NdAuPb (P63mc)

This crystal was modelled from NdAuSn (P63mc) by replacing Sn by Pb.

Method
We optimised the atoms and lattice with plane-wave PBEsol in VASP, keeping the symmetry. We then ran r2SCAN+D3(BJ) (VASP) on the result. For comparison we relaxed it with the machine-learned potential MACE-MPA-0.

Computing times, on virtual CPUs of a shared server
Method | k-points | One run
PBEsol (VASP) | 9×9×5 | 3.7 min on 8 CPUs
r2SCAN+D3(BJ) (VASP) | 9×9×5 | 12 min on 12 CPUs
MACE-MPA-0 | n/a | under 1 s on 1 CPU
One run is the wall time to compute the 6-atom cell from scratch, at fixed geometry with those k-points, plus any analysis of its bands, orbitals and charges, which differs between methods.

The density of states is a broadened average over interpolated bands, and can be 20% or more from the value at the Fermi level itself. PBEsol: Without U the 4f levels lie too near the Fermi level. r2SCAN+D3(BJ): Without U the 4f levels lie too near the Fermi level. The spins were started parallel, and another order may lie lower.

Structure
The crystal is hexagonal (P63mc). Its primitive cell in extended XYZ format, in Å:
6
Lattice="4.7914 0 0 -2.3957 4.1495 0 0 0 7.6612" pbc="T T T"
Pb 2.396 1.383 7.409
Pb 0 2.766 3.579
Nd 0 0 1.889
Nd 0 0 5.719
Au 0 2.766 0.462
Au 2.396 1.383 4.293

Stability
At 0 K, MACE-MPA-0 finds no imaginary vibration in a supercell of 48 atoms.

Properties
Property | PBEsol | MACE-MPA-0 | r2SCAN+D3(BJ)
Formation energy (eV/atom) | −0.648 | −0.661 | n/a
Spin moment per atom (μB) | 1.10 | n/a | 1.14
Volume per atom (Å³) | 25.39 | 26.50 | n/a
Bulk modulus (GPa) | n/a | 66 | n/a
Density of states at E_F (states/eV per atom) | 2.12 | n/a | 1.61

It has no band gap in PBEsol, and the states at the Fermi level are mainly Nd f.